Relaxed structures: Sn4SiGe3

Shear strain was applied to Sn4SiGe3 between [0001] and [11-20]. The strain is the decrease of the right angle between them, in hundredths of a radian. Indices refer to the conventional cell of the ordered crystal (P3m1). Only the atoms relaxed in the strained cells.

Sn4SiGe3 (P3m1), relaxed in PBE (GPAW):
{"group": "P3m1", "cell": {"a": 4.35, "c": 14.301}, "sites": [["Ge", "1a", 0, 0, 0.8308], ["Ge", "1b", "1/3", "2/3", 0.412], ["Ge", "1c", "2/3", "1/3", 0.1596], ["Si", "1a", 0, 0, 0.6589], ["Sn", "1b", "1/3", "2/3", 0.0956], ["Sn", "1b", "1/3", "2/3", 0.5992], ["Sn", "1b", "1/3", "2/3", 0.8955], ["Sn", "1c", "2/3", "1/3", 0.3483]]}

Sn4SiGe3 (P3m1), +1.2% shear strain between [0001] and [11-20], relaxed in PBE (GPAW):
8
Lattice="0.0131 2.1752 -3.7676 0.0131 2.1752 3.7676 14.3008 0.0858 0" pbc="T T T"
Ge 2.295 2.188 -1.256
Sn 4.994 2.21 -1.256
Si 9.449 4.405 0
Ge 11.908 4.42 0
Sn 1.381 2.19 1.256
Ge 5.905 2.209 1.256
Sn 8.583 2.231 1.256
Sn 12.819 2.244 1.256

Sn4SiGe3 (P3m1), +2.4% shear strain between [0001] and [11-20], relaxed in PBE (GPAW):
8
Lattice="0.0261 2.1752 -3.7676 0.0261 2.1752 3.7676 14.3008 0.1716 0" pbc="T T T"
Ge 2.308 2.201 -1.254
Sn 5.007 2.244 -1.255
Si 9.475 4.459 -0.001
Ge 11.934 4.49 -0.001
Sn 1.393 2.204 1.257
Ge 5.918 2.242 1.257
Sn 8.596 2.286 1.255
Sn 12.833 2.312 1.255

Sn4SiGe3 (P3m1), +3.6% shear strain between [0001] and [11-20], relaxed in PBE (GPAW):
8
Lattice="0.0392 2.1752 -3.7676 0.0392 2.1752 3.7676 14.3008 0.2574 0" pbc="T T T"
Ge 2.321 2.214 -1.252
Sn 5.02 2.279 -1.253
Si 9.501 4.514 -0.003
Ge 11.96 4.559 -0.003
Sn 1.406 2.219 1.259
Ge 5.931 2.275 1.258
Sn 8.609 2.341 1.254
Sn 12.846 2.38 1.254
